Relaxed structures from a DFT study of Nb on C's site in SiC (F-43m)

They can include metastable forms and reference structures, such as a clean host or a free molecule. Learned potentials proposed many of the starting structures, and made any amorphous part.

A periodic cell (C35NbSi36, charge +1), relaxed in r2SCAN:
72
Lattice="0 -4.3567 8.7134 8.7134 0 4.3567 -4.3567 8.7134 0" pbc="T T T"
C -1.082 3.268 1.077
Si 0.073 2.105 2.1
Si -2.169 4.343 2.185
Si 2.169 4.377 2.195
Si -0.003 6.518 2.2
Si 2.388 -0.207 2.599
C -1.074 1.089 3.268
C 1.099 3.264 3.251
C -1.094 5.43 3.282
C 3.251 5.452 3.282
C 1.085 7.62 3.275
C 1.048 -1.174 3.379
C 3.356 1.137 3.367
Si 3.945 8.523 4.164
Si -0.004 4.331 4.349
Si -0.023 0.017 4.378
Si 4.418 0.009 4.414
Si -2.163 2.193 4.351
Si 2.177 2.223 4.364
Si 6.516 2.213 4.365
Si 4.34 4.369 4.369
Si -2.176 6.478 4.417
Si 2.123 6.479 4.368
C 3.27 -1.08 5.448
C 1.079 1.134 5.422
C 5.474 1.106 5.483
C -1.095 3.273 5.451
C 3.264 3.287 5.463
C -3.294 5.427 5.481
C 1.055 5.422 5.458
C 5.434 5.444 5.469
C 3.17 7.543 5.493
Si -0.023 -2.163 6.526
Si 4.36 -2.162 6.537
Si 2.178 0.07 6.479
Si -0.013 2.195 6.537
Si 4.362 2.202 6.545
Si -2.199 4.352 6.513
Si 2.167 4.362 6.548
Si 6.535 0.012 6.571
Si 4.343 6.516 6.558
C 1.047 -0.98 7.533
C 5.437 -1.079 7.634
C -1.105 1.112 7.628
C 3.266 1.11 7.619
C -3.294 3.254 7.631
C 1.07 3.272 7.63
C 5.448 3.277 7.634
C 3.249 5.445 7.643
C -1.103 5.464 7.617
Si 2.363 -1.773 8.517
Si 6.525 -2.161 8.717
Si -0.025 0.025 8.717
Si 4.403 0.07 8.713
Si -2.203 2.14 8.733
Si 2.164 2.181 8.712
Si 0.014 4.37 8.714
Si 4.341 4.352 8.717
Nb 1.628 -3.82 9.268
C 5.405 -3.246 9.786
C 7.6 -1.073 9.812
C 3.344 -0.977 9.833
C 1.08 1.093 9.804
C 5.461 1.137 9.81
C -1.088 3.257 9.827
C 3.244 3.27 9.798
Si 2.114 4.356 10.84
Si 4.364 -2.149 10.9
Si 6.521 0.022 10.9
Si 4.33 2.181 10.887
C 7.509 -3.227 11.899
C 5.432 -1.06 11.991

A periodic cell (C35NbSi36, charge -1), relaxed in r2SCAN:
72
Lattice="0 -4.3567 8.7134 8.7134 0 4.3567 -4.3567 8.7134 0" pbc="T T T"
C -1.07 3.279 1.101
Si 0.087 2.093 2.099
Si -2.163 4.344 2.191
Si 2.161 4.375 2.194
Si -0.06 6.556 2.187
Si 2.256 -0.007 2.457
C 1.093 3.266 3.25
C -1.069 1.095 3.28
C -1.097 5.44 3.284
C 3.247 5.411 3.284
C 1.015 7.631 3.271
C 1.098 -1.136 3.388
C 3.337 1.145 3.385
Si 0.006 4.345 4.345
Si 2.145 6.523 4.34
Si -0.007 0.014 4.385
Si 4.386 0.012 4.416
Si -2.158 2.184 4.353
Si 2.179 2.233 4.378
Si 6.556 2.207 4.377
Si 4.346 4.356 4.375
Si -2.166 6.505 4.415
C 1.088 1.136 5.437
C -1.083 3.272 5.437
C 3.271 -1.079 5.471
C 5.487 1.098 5.476
C 3.266 3.291 5.482
C -3.281 5.431 5.467
C 1.064 5.442 5.467
C 5.441 5.434 5.472
C 3.269 7.59 5.522
Si 0.024 -2.149 6.546
Si 2.187 0.063 6.506
Si -0.013 2.198 6.54
Si 4.37 2.198 6.547
Si -2.192 4.341 6.506
Si 4.336 -2.173 6.555
Si 6.567 0.011 6.563
Si 2.173 4.378 6.562
Si 4.389 6.545 6.573
C -3.238 3.161 7.534
C 5.442 -1.088 7.624
C 1.091 -0.974 7.57
C -1.094 1.093 7.626
C 3.272 1.113 7.618
C 1.058 3.288 7.634
C 5.456 3.271 7.634
C -1.144 5.444 7.643
C 3.268 5.46 7.643
Si 6.534 -2.161 8.723
Si 2.258 -1.905 8.682
Si -0.012 0.024 8.719
Si 4.391 0.047 8.703
Si -2.2 2.135 8.715
Si 2.155 2.195 8.693
Si -0.029 4.383 8.73
Si 4.347 4.357 8.707
Nb 1.273 -3.936 9.133
C 5.409 -3.241 9.802
C 7.621 -1.076 9.817
C 3.332 -0.971 9.832
C 1.066 1.123 9.811
C 5.463 1.101 9.791
C -1.151 3.298 9.798
C 3.243 3.266 9.752
Si 4.302 2.139 10.848
Si 4.353 -2.146 10.913
Si 6.531 0.007 10.903
Si 2.14 4.333 10.871
C 7.603 -3.196 11.942
C 5.45 -1.073 12.005
Si 3.76 3.813 12.525

A periodic cell (C35NbSi36, charge -1, atomic moments summing to 0.9 μB), relaxed in r2SCAN:
72
Lattice="0 -4.3567 8.7134 8.7134 0 4.3567 -4.3567 8.7134 0" pbc="T T T"
C -1.063 3.252 1.073
Si 0.149 2.025 2.027
Si -2.158 4.332 2.183
Si 2.174 4.377 2.193
Si -0.012 6.524 2.205
Si 2.334 -0.148 2.579
C 1.106 3.247 3.23
C -1.052 1.083 3.255
C -1.093 5.421 3.289
C 3.247 5.455 3.281
C 1.079 7.618 3.279
C 1.059 -1.173 3.412
C 3.36 1.132 3.401
Si 3.965 8.571 4.213
Si -2.149 2.182 4.343
Si 0 4.315 4.34
Si -0.02 0.011 4.388
Si 4.413 0.008 4.421
Si 2.181 2.223 4.367
Si 6.512 2.213 4.36
Si 4.336 4.374 4.37
Si -2.174 6.483 4.424
Si 2.119 6.487 4.367
C 1.08 1.14 5.424
C -1.095 3.268 5.449
C 1.054 5.412 5.444
C 3.274 -1.078 5.455
C 5.476 1.109 5.488
C 3.26 3.293 5.47
C -3.301 5.427 5.48
C 5.43 5.435 5.478
C 3.139 7.54 5.486
Si 4.363 -2.163 6.538
Si 2.18 0.075 6.485
Si -0.019 2.196 6.541
Si 4.362 2.205 6.545
Si -2.208 4.358 6.509
Si -0.018 -2.171 6.56
Si 6.54 0.01 6.571
Si 2.163 4.372 6.55
Si 4.353 6.554 6.552
C 1.051 -0.95 7.533
C 5.442 -1.074 7.636
C -1.114 1.12 7.633
C 3.267 1.12 7.618
C -3.321 3.234 7.607
C 1.063 3.277 7.632
C 5.452 3.276 7.636
C -1.082 5.488 7.59
C 3.25 5.455 7.64
Si 2.313 -1.798 8.559
Si 6.524 -2.158 8.724
Si -0.025 0.033 8.715
Si 4.396 0.07 8.708
Si -2.219 2.147 8.746
Si 2.157 2.184 8.714
Si 0.007 4.385 8.725
Si 4.34 4.359 8.717
Nb 1.725 -3.911 9.168
C 5.404 -3.239 9.79
C 7.6 -1.075 9.826
C 3.342 -0.953 9.824
C 1.079 1.094 9.811
C 5.463 1.134 9.8
C 3.236 3.273 9.792
C -1.069 3.238 9.855
Si 2.105 4.357 10.848
Si 4.33 -2.155 10.894
Si 6.513 0.026 10.902
Si 4.331 2.187 10.885
C 7.478 -3.234 11.899
C 5.421 -1.058 11.99

A periodic cell (C35NbSi36, atomic moments summing to 0.4 μB), relaxed in r2SCAN:
72
Lattice="0 -4.3567 8.7134 8.7134 0 4.3567 -4.3567 8.7134 0" pbc="T T T"
C -1.075 3.258 1.075
Si 0.109 2.065 2.062
Si -2.166 4.334 2.18
Si 2.166 4.376 2.194
Si -0.018 6.524 2.194
Si 2.364 -0.114 2.557
C 1.101 3.252 3.242
C -1.064 1.083 3.258
C -1.097 5.425 3.279
C 3.242 5.447 3.281
C 1.074 7.617 3.275
C 1.065 -1.153 3.363
C 3.369 1.14 3.406
Si 3.891 8.488 4.122
Si -2.158 2.183 4.341
Si -0.007 4.322 4.341
Si -0.019 0.014 4.375
Si 4.415 0.004 4.426
Si 2.18 2.221 4.372
Si 6.516 2.211 4.359
Si 4.336 4.368 4.366
Si -2.176 6.489 4.402
Si 2.112 6.475 4.367
C 1.079 1.128 5.428
C -1.101 3.266 5.445
C 3.268 -1.086 5.451
C 5.481 1.102 5.484
C 3.262 3.29 5.469
C -3.3 5.432 5.467
C 1.044 5.412 5.455
C 5.43 5.437 5.469
C 3.153 7.526 5.492
Si -0.021 -2.166 6.534
Si 4.346 -2.174 6.541
Si 2.177 0.057 6.489
Si -0.018 2.192 6.535
Si 4.361 2.198 6.541
Si -2.208 4.354 6.501
Si 2.162 4.364 6.548
Si 6.54 0.007 6.569
Si 4.348 6.527 6.556
C 5.434 -1.082 7.629
C 1.059 -0.994 7.55
C -1.108 1.109 7.624
C 3.264 1.11 7.612
C -3.322 3.226 7.598
C 1.061 3.273 7.627
C 5.448 3.273 7.632
C 3.247 5.449 7.639
C -1.11 5.462 7.612
Si 2.34 -1.818 8.592
Si 6.518 -2.162 8.717
Si -0.025 0.021 8.715
Si 4.397 0.069 8.705
Si -2.21 2.134 8.73
Si 2.155 2.178 8.704
Si -0.005 4.374 8.714
Si 4.336 4.353 8.71
Nb 1.595 -3.908 9.197
C 5.39 -3.243 9.78
C 7.602 -1.075 9.81
C 3.349 -0.951 9.833
C 1.073 1.094 9.804
C 5.46 1.13 9.797
C -1.09 3.254 9.828
C 3.232 3.268 9.784
Si 2.098 4.354 10.832
Si 4.341 -2.151 10.899
Si 6.517 0.02 10.895
Si 4.317 2.17 10.872
C 7.484 -3.227 11.876
C 5.43 -1.061 11.988

A periodic cell (C35NbSi36, charge +2, atomic moments summing to 0.6 μB), relaxed in r2SCAN:
72
Lattice="0 -4.3567 8.7134 8.7134 0 4.3567 -4.3567 8.7134 0" pbc="T T T"
Si 0.077 0.09 0.085
C -1.195 3.357 1.052
Nb 1.729 1.715 1.734
Si -2.244 4.418 2.187
Si 0.062 6.484 2.188
Si 2.345 -0.424 2.349
Si -0.415 2.342 2.33
C -1.196 1.061 3.345
C 3.278 1.064 3.267
C 1.078 3.278 3.253
C -1.092 5.446 3.273
C 3.274 5.456 3.27
C 1.112 7.616 3.268
C 1.047 -1.19 3.357
Si 6.511 2.18 4.338
Si -0.02 -0.005 4.37
Si 4.382 -0.026 4.362
Si 2.175 2.184 4.407
Si -0.019 4.362 4.367
Si 4.349 4.362 4.351
Si -2.18 6.48 4.424
Si 2.21 6.552 4.362
C 3.276 -1.095 5.445
C 1.073 1.106 5.416
C 5.441 1.093 5.44
C -1.096 3.259 5.443
C 3.273 3.269 5.438
C 1.127 5.432 5.408
C 5.411 5.472 5.44
C -3.278 5.416 5.479
C 3.28 7.651 5.468
Si -0.029 -2.18 6.516
Si 6.513 -0.012 6.532
Si 2.188 0.054 6.479
Si -0.011 2.179 6.534
Si 4.363 2.184 6.532
Si -2.182 4.327 6.536
Si 2.18 4.349 6.532
Si 0.061 6.529 6.483
Si 4.318 6.523 6.54
C 1.054 -1.008 7.517
C -0.999 5.402 7.532
C 5.442 -1.099 7.618
C -1.098 1.08 7.605
C 3.27 1.097 7.61
C 1.095 3.253 7.611
C 5.432 3.277 7.63
C 3.252 5.431 7.626
C -3.253 3.282 7.654
Si 2.343 -2.017 8.293
Si 6.535 -2.185 8.701
Si -0.009 0.018 8.695
Si 4.364 0.01 8.684
Si -2.184 2.157 8.695
Si 2.191 2.184 8.704
Si 0.033 4.337 8.707
Si 4.34 4.354 8.725
Si 6.469 2.186 8.766
C 5.464 -3.286 9.797
C 3.274 -1.101 9.778
C 7.602 -1.094 9.792
C 1.11 1.067 9.78
C 5.403 1.082 9.832
C -1.002 3.162 9.769
C 3.267 3.263 9.813
Si 4.431 -2.194 10.873
Si 6.523 -0.003 10.883
Si 2.192 0.063 10.879
Si 4.356 2.2 10.916
Si 2.207 4.355 10.909
C 7.637 -3.245 12.002
C 5.428 -1.085 11.973

A periodic cell (C35NbSi36, charge +3), relaxed in r2SCAN:
72
Lattice="0 -4.3567 8.7134 8.7134 0 4.3567 -4.3567 8.7134 0" pbc="T T T"
Si 0.063 0.07 0.067
C -1.194 3.347 1.052
Nb 1.859 1.857 1.861
Si -2.241 4.407 2.188
Si 0.05 6.489 2.189
Si 2.26 -0.41 2.266
Si -0.412 2.261 2.251
C 1.048 -1.19 3.345
C -1.197 1.058 3.336
C 3.275 1.072 3.266
C 1.086 3.28 3.257
C -1.093 5.442 3.268
C 3.284 5.47 3.28
C 1.108 7.616 3.264
Si 6.509 2.178 4.338
Si -0.021 -0.008 4.367
Si 4.384 -0.043 4.367
Si -0.033 4.37 4.375
Si 4.354 4.364 4.357
Si -2.181 6.481 4.412
Si 2.206 6.557 4.364
Si 2.183 2.19 4.465
C 3.269 -1.099 5.441
C 1.071 1.101 5.426
C 5.434 1.09 5.434
C -1.094 3.253 5.441
C 1.124 5.432 5.408
C 5.415 5.466 5.441
C 3.28 3.278 5.454
C -3.278 5.417 5.47
C 3.285 7.655 5.471
Si -0.031 -2.181 6.502
Si 2.188 0.041 6.485
Si 6.503 -0.018 6.531
Si -0.011 2.179 6.539
Si 4.365 2.182 6.539
Si -2.182 4.325 6.523
Si 2.176 4.355 6.539
Si 0.048 6.528 6.484
Si 4.317 6.512 6.541
C 1.053 -1.022 7.517
C -1.01 5.402 7.532
C 5.436 -1.104 7.618
C -1.095 1.078 7.605
C 3.264 1.093 7.609
C 1.093 3.257 7.612
C 5.433 3.274 7.63
C 3.251 5.431 7.626
C -3.245 3.287 7.657
Si 2.258 -2.103 8.305
Si 6.538 -2.184 8.697
Si -0.009 0.013 8.693
Si 4.37 0.018 8.671
Si -2.182 2.146 8.692
Si 2.19 2.189 8.702
Si 0.03 4.337 8.707
Si 4.341 4.352 8.721
Si 6.472 2.185 8.756
C 5.473 -3.288 9.796
C 3.273 -1.098 9.786
C 7.601 -1.092 9.787
C 1.105 1.077 9.778
C 5.405 1.08 9.831
C -1.014 3.165 9.77
C 3.269 3.263 9.811
Si 4.482 -2.187 10.88
Si 6.531 0.001 10.879
Si 2.199 0.12 10.887
Si 4.36 2.206 10.911
Si 2.211 4.349 10.908
C 7.644 -3.244 12.006
C 5.441 -1.076 11.978

A periodic cell (C35NbSi36, atomic moments summing to 0.4 μB), relaxed in r2SCAN:
72
Lattice="0 -4.3567 8.7134 8.7134 0 4.3567 -4.3567 8.7134 0" pbc="T T T"
Si 0.101 0.076 0.079
C -1.119 3.328 1.03
Nb 1.41 1.72 1.722
Si -2.206 4.405 2.184
Si 0.063 6.49 2.177
Si 2.31 -0.326 2.256
Si -0.518 2.635 2.635
C 3.253 1.076 3.242
C 1.084 -1.198 3.335
C -1.13 1.032 3.325
C 1.13 3.351 3.332
C -1.074 5.461 3.272
C 3.293 5.454 3.265
C 1.115 7.619 3.26
Si 4.364 -0.013 4.337
Si 6.55 2.165 4.334
Si 4.368 4.349 4.343
Si 0.022 -0.023 4.355
Si 2.187 2.181 4.381
Si -0.009 4.386 4.394
Si -2.162 6.49 4.404
Si 2.22 6.549 4.354
C 3.293 -1.095 5.436
C 1.094 1.096 5.418
C 5.457 1.088 5.431
C 3.29 3.262 5.437
C 1.143 5.458 5.428
C 5.431 5.458 5.432
C -1.084 3.25 5.46
C -3.256 5.405 5.466
C 3.286 7.63 5.452
Si -0.003 -2.192 6.514
Si 2.204 0.031 6.481
Si 6.544 -0.012 6.522
Si 0.007 2.168 6.532
Si 4.371 2.177 6.527
Si -2.165 4.322 6.541
Si 2.197 4.348 6.527
Si 0.067 6.538 6.488
Si 4.34 6.522 6.536
C 1.095 -1.037 7.511
C -0.987 5.405 7.512
C 5.451 -1.089 7.623
C -1.075 1.062 7.598
C 3.282 1.086 7.605
C 1.113 3.249 7.607
C -3.244 3.266 7.644
C 5.438 3.263 7.621
C 3.268 5.429 7.623
Si 2.32 -2.107 8.4
Si 6.542 -2.186 8.7
Si 0.037 -0.003 8.681
Si 4.347 -0.011 8.699
Si -2.16 2.146 8.687
Si 2.206 2.177 8.699
Si 0.026 4.335 8.694
Si 4.356 4.348 8.716
Si 6.498 2.172 8.758
C 5.457 -3.291 9.788
C 3.258 -1.118 9.796
C 7.627 -1.107 9.787
C 1.13 1.067 9.778
C 5.417 1.065 9.827
C -0.994 3.151 9.759
C 3.283 3.257 9.806
Si 4.375 -2.208 10.865
Si 2.207 0.039 10.883
Si 6.542 -0.024 10.882
Si 4.375 2.193 10.914
Si 2.208 4.352 10.894
C 7.648 -3.271 11.979
C 5.444 -1.109 11.968

A periodic cell (C35NbSi36, charge -1), relaxed in r2SCAN:
72
Lattice="0 -4.3567 8.7134 8.7134 0 4.3567 -4.3567 8.7134 0" pbc="T T T"
C -1.054 3.251 1.08
Si 0.138 2.037 2.041
Si -2.148 4.327 2.183
Si 2.177 4.381 2.196
Si -0.018 6.537 2.187
Si 2.366 -0.033 2.515
C 1.117 3.243 3.236
C 1.097 -1.129 3.347
C -1.043 1.083 3.256
C -1.082 5.425 3.275
C 3.252 5.444 3.284
C 1.079 7.619 3.278
C 3.388 1.145 3.431
Si 3.874 8.437 4.069
Si -2.142 2.175 4.34
Si 0.005 4.317 4.337
Si 0.001 0.013 4.375
Si 4.427 0.003 4.437
Si 2.195 2.222 4.383
Si 6.533 2.21 4.36
Si 4.348 4.364 4.369
Si -2.161 6.499 4.39
Si 2.126 6.481 4.371
C 1.094 1.123 5.436
C -1.088 3.259 5.441
C 3.282 -1.089 5.455
C 5.502 1.1 5.486
C 3.274 3.293 5.478
C -3.289 5.441 5.452
C 1.054 5.406 5.452
C 5.443 5.425 5.473
C 3.17 7.523 5.499
Si 0 -2.168 6.537
Si 2.191 0.042 6.501
Si -0.007 2.188 6.536
Si 4.373 2.192 6.541
Si -2.196 4.361 6.487
Si -0.006 6.529 6.543
Si 6.561 0.006 6.569
Si 2.172 4.369 6.552
Si 4.373 6.535 6.553
C 5.445 -1.083 7.627
C 1.085 -1.012 7.576
C -1.095 1.102 7.622
C 3.274 1.107 7.612
C -3.302 3.205 7.572
C 1.069 3.275 7.628
C 5.461 3.266 7.632
C -1.107 5.454 7.606
C 3.264 5.454 7.636
Si 6.531 -2.163 8.717
Si 2.342 -1.866 8.662
Si -0.009 0.018 8.719
Si 4.406 0.069 8.703
Si -2.198 2.125 8.734
Si 2.162 2.179 8.7
Si -0.008 4.384 8.718
Si 4.349 4.355 8.705
Nb 1.582 -3.96 9.137
C 5.4 -3.241 9.778
C 7.62 -1.076 9.811
C 3.363 -0.934 9.84
C 1.081 1.1 9.807
C 5.472 1.124 9.792
C -1.084 3.258 9.82
C 3.243 3.267 9.775
Si 2.111 4.357 10.833
Si 4.344 -2.155 10.898
Si 6.53 0.018 10.893
Si 4.323 2.165 10.866
C 7.494 -3.221 11.87
C 5.444 -1.063 11.989

A periodic cell (C71NbSi72, charge +1), relaxed in r2SCAN:
144
Lattice="-8.7134 -6.535 6.535 -8.7134 -6.535 -6.535 8.7134 -6.535 6.535" pbc="T T T"
Si -6.334 -6.734 -3.963
C -5.445 -9.81 -3.258
C -7.651 -7.716 -3.166
C -5.35 -5.417 -3.167
Si -13.056 -10.867 -2.194
Si -10.882 -8.705 -2.179
Si -6.53 -8.777 -2.114
Si -4.293 -6.545 -2.115
C -14.143 -11.966 -1.102
C -5.444 -11.976 -1.082
C -11.967 -9.793 -1.093
C -7.629 -9.834 -1.054
C -3.271 -9.797 -1.091
C -9.802 -7.623 -1.076
C -5.439 -7.633 -1.074
C -3.237 -5.445 -1.054
Si -13.02 -13.067 0.004
Si -4.357 -13.066 -0.002
Si -10.883 -10.888 -0.004
Si -6.533 -10.901 0.019
Si -2.19 -10.875 -0.001
Si -8.716 -8.719 0.01
Si -4.349 -8.718 0.013
Si -0.01 -8.695 -0.001
Si -6.539 -6.547 0.009
Si -2.162 -6.536 0.02
Si -4.369 -4.374 0.006
Si -0.004 -4.367 0
Si -2.237 -2.241 -0.006
Nb -15.777 -12.539 0.535
C -5.442 -14.149 1.089
C -11.971 -11.978 1.094
C -7.625 -11.981 1.089
C -3.262 -11.981 1.087
C -9.806 -9.807 1.091
C -5.442 -9.803 1.098
C -1.069 -9.817 1.072
C -7.627 -7.631 1.095
C -3.257 -7.63 1.098
C 1.096 -7.626 1.09
C -5.453 -5.459 1.092
C -1.079 -5.447 1.103
C -3.298 -3.299 1.096
C 1.085 -3.275 1.095
C -1.185 -1.182 1.122
Si 0.093 -10.979 2.092
Si -13.053 -15.261 2.199
Si -10.88 -13.075 2.182
Si -6.532 -13.051 2.167
Si -2.192 -13.07 2.194
Si -13.041 -10.885 2.188
Si -8.716 -10.895 2.176
Si -4.349 -10.889 2.182
Si -10.886 -8.711 2.173
Si -6.538 -8.72 2.181
Si -2.155 -8.73 2.174
Si 2.186 -8.695 2.197
Si -4.349 -6.537 2.178
Si 0.008 -6.537 2.185
Si -2.178 -4.361 2.181
Si 2.182 -4.364 2.185
Si -0.005 -2.204 2.189
C -7.628 -14.124 3.236
C -11.967 -14.16 3.277
C -3.273 -14.159 3.275
C -9.803 -11.982 3.266
C -5.442 -11.973 3.267
C -1.07 -12 3.254
C -11.97 -9.797 3.273
C -7.629 -9.806 3.27
C -3.256 -9.804 3.266
C 1.114 -9.818 3.256
C -9.807 -7.621 3.259
C -5.442 -7.628 3.269
C -1.078 -7.631 3.265
C 3.272 -7.61 3.274
C -3.266 -5.446 3.27
C 1.093 -5.445 3.272
C -1.091 -3.276 3.276
Si -6.528 -15.184 4.293
Si -2.157 -10.896 4.341
Si -8.734 -8.727 4.344
Si 0.015 -8.726 4.343
Si -6.54 -6.526 4.309
Si -2.17 -6.538 4.35
Si -10.883 -15.248 4.363
Si -8.713 -13.062 4.353
Si -4.349 -13.056 4.354
Si -0.011 -13.072 4.375
Si -10.887 -10.9 4.357
Si -6.538 -10.894 4.355
Si 2.185 -10.878 4.378
Si -4.35 -8.716 4.353
Si 4.35 -8.716 4.354
Si 2.182 -6.528 4.363
Si 0.001 -4.365 4.365
Si 4.357 -4.36 4.36
C -7.65 -16.236 5.353
C -9.801 -14.148 5.446
C -5.438 -14.146 5.439
C -7.624 -11.981 5.447
C -3.256 -11.973 5.441
C 1.097 -11.985 5.449
C -9.809 -9.814 5.448
C -5.441 -9.803 5.441
C -1.078 -9.805 5.437
C -7.639 -7.635 5.431
C -3.262 -7.629 5.439
C 1.094 -7.623 5.442
C 5.437 -7.629 5.44
C -1.09 -5.451 5.446
C 3.271 -9.796 5.46
Si -6.33 -17.026 6.335
Si 8.314 -6.736 6.332
Si -4.29 -15.185 6.526
Si -6.535 -13.066 6.533
Si -2.162 -13.049 6.536
Si -4.349 -10.892 6.534
Si 0.009 -10.884 6.532
Si -6.54 -8.759 6.539
Si -2.169 -8.719 6.529
Si 2.182 -8.702 6.537
Si 0.004 -6.537 6.531
C -3.237 -14.122 7.629
C -5.451 -11.976 7.615
C -1.076 -11.967 7.623
C -3.265 -9.799 7.622
C 1.095 -9.794 7.621
C -5.43 -7.638 7.636
C -1.089 -7.623 7.616
C -5.348 -16.237 7.657
Si -4.367 -13.061 8.7
Si -0.003 -13.069 8.705
Si -2.176 -10.886 8.707
Si 2.184 -10.882 8.7
Si 0.002 -8.703 8.702
Si 4.358 -8.706 8.707
C -3.295 -11.97 9.772
C 1.087 -11.97 9.791
C -1.09 -9.791 9.793
C 3.268 -9.79 9.79
Si -2.237 -13.074 10.829
Si -0.004 -10.879 10.864
C -1.183 -11.947 11.885

A periodic cell (C71NbSi72, atomic moments summing to 0.4 μB), relaxed in r2SCAN:
144
Lattice="-8.7134 -6.535 6.535 -8.7134 -6.535 -6.535 8.7134 -6.535 6.535" pbc="T T T"
Si -6.293 -6.76 -3.916
C -9.801 -9.806 -3.262
C -7.65 -7.727 -3.156
C -5.332 -5.411 -3.147
Si -13.064 -10.872 -2.182
Si -8.711 -10.899 -2.17
Si -10.883 -8.706 -2.178
Si -8.722 -6.54 -2.163
Si -6.527 -8.779 -2.112
Si -4.288 -6.543 -2.107
C -14.145 -11.966 -1.098
C -5.44 -11.981 -1.081
C -11.969 -9.793 -1.091
C -3.278 -9.789 -1.091
C -9.801 -7.626 -1.075
C -5.439 -7.632 -1.068
C -7.627 -9.837 -1.049
C -3.233 -5.442 -1.044
Si -13.018 -13.064 0.011
Si -10.883 -10.885 -0.003
Si -6.531 -10.905 0.019
Si -2.198 -10.87 -0.007
Si -8.713 -8.718 0.011
Si -4.35 -8.715 0.017
Si -0.013 -8.685 -0.006
Si -6.537 -6.542 0.011
Si -2.162 -6.532 0.026
Si -4.364 -4.369 0.012
Si -0.005 -4.366 0.002
Si -2.225 -2.228 -0.006
Nb -15.716 -12.619 0.556
C -5.44 -14.151 1.089
C -11.968 -11.973 1.099
C -7.625 -11.98 1.089
C -3.263 -11.979 1.089
C -9.805 -9.803 1.091
C -5.443 -9.804 1.099
C -1.062 -9.822 1.064
C -7.625 -7.628 1.098
C -3.254 -7.631 1.101
C 1.095 -7.62 1.09
C -5.45 -5.456 1.097
C -1.077 -5.447 1.107
C -3.289 -3.292 1.1
C 1.084 -3.278 1.098
C -1.168 -1.159 1.104
Si 0.124 -11.007 2.058
Si -13.046 -15.267 2.211
Si -4.354 -15.242 2.175
Si -10.88 -13.072 2.185
Si -6.531 -13.052 2.164
Si -2.186 -13.071 2.19
Si -13.053 -10.882 2.181
Si -8.716 -10.892 2.176
Si -4.348 -10.888 2.181
Si -10.89 -8.708 2.173
Si -6.537 -8.718 2.184
Si -2.147 -8.737 2.171
Si 2.185 -8.697 2.191
Si -4.348 -6.539 2.183
Si 0.011 -6.535 2.187
Si -2.177 -4.361 2.186
Si 2.182 -4.366 2.186
Si -0.003 -2.191 2.182
C -7.629 -14.118 3.23
C -1.06 -12.002 3.245
C 1.116 -9.825 3.247
C -5.446 -16.323 3.259
C -11.959 -14.159 3.283
C -3.269 -14.158 3.274
C -9.805 -11.976 3.266
C -5.442 -11.972 3.266
C -11.974 -9.795 3.27
C -7.63 -9.803 3.271
C -3.252 -9.806 3.265
C -9.81 -7.62 3.258
C -5.442 -7.628 3.274
C -1.076 -7.633 3.265
C 3.272 -7.612 3.27
C -3.267 -5.447 3.275
C 1.095 -5.447 3.276
C 3.27 -3.284 3.281
Si -8.72 -17.412 4.346
Si -6.529 -15.173 4.293
Si -2.147 -10.898 4.335
Si 0.019 -8.733 4.338
Si -6.545 -6.519 4.321
Si -10.88 -15.246 4.364
Si -8.716 -13.06 4.351
Si -4.347 -13.056 4.353
Si -10.891 -10.895 4.36
Si -6.538 -10.891 4.353
Si 2.188 -10.876 4.376
Si -8.731 -8.719 4.353
Si -4.346 -8.716 4.353
Si 4.35 -8.716 4.354
Si -2.169 -6.54 4.352
Si 2.184 -6.532 4.364
Si 4.359 -4.365 4.36
C -7.657 -16.203 5.344
C -9.807 -14.14 5.447
C -5.437 -14.139 5.436
C -7.627 -11.977 5.442
C -3.251 -11.972 5.438
C 1.098 -11.986 5.447
C -9.808 -9.812 5.448
C -5.438 -9.802 5.442
C -1.074 -9.807 5.437
C -7.642 -7.636 5.427
C -3.261 -7.631 5.443
C 1.095 -7.627 5.442
C 5.437 -7.631 5.438
C -1.09 -5.451 5.446
C 3.273 -9.796 5.461
Si 8.348 -6.651 6.336
Si -6.414 -17.064 6.352
Si -4.307 -15.195 6.523
Si -6.538 -13.064 6.528
Si -2.163 -13.052 6.535
Si -4.344 -10.892 6.533
Si 0.012 -10.887 6.533
Si -6.538 -8.765 6.545
Si -2.167 -8.721 6.53
Si 2.184 -8.704 6.539
Si 0.004 -6.539 6.531
Si 4.361 -6.534 6.535
C -5.372 -16.248 7.639
C -3.244 -14.128 7.623
C -5.454 -11.975 7.609
C -1.075 -11.97 7.623
C -3.258 -9.804 7.625
C 1.095 -9.794 7.623
C -1.09 -7.621 7.616
C -5.402 -7.661 7.658
Si -4.37 -13.061 8.693
Si -0.002 -13.067 8.71
Si -2.174 -10.889 8.706
Si 2.181 -10.882 8.709
Si 0.001 -8.703 8.703
C -3.3 -11.973 9.762
C 1.083 -11.967 9.8
C -1.089 -9.791 9.792
Si -2.247 -13.073 10.826
C -1.223 -11.938 11.87
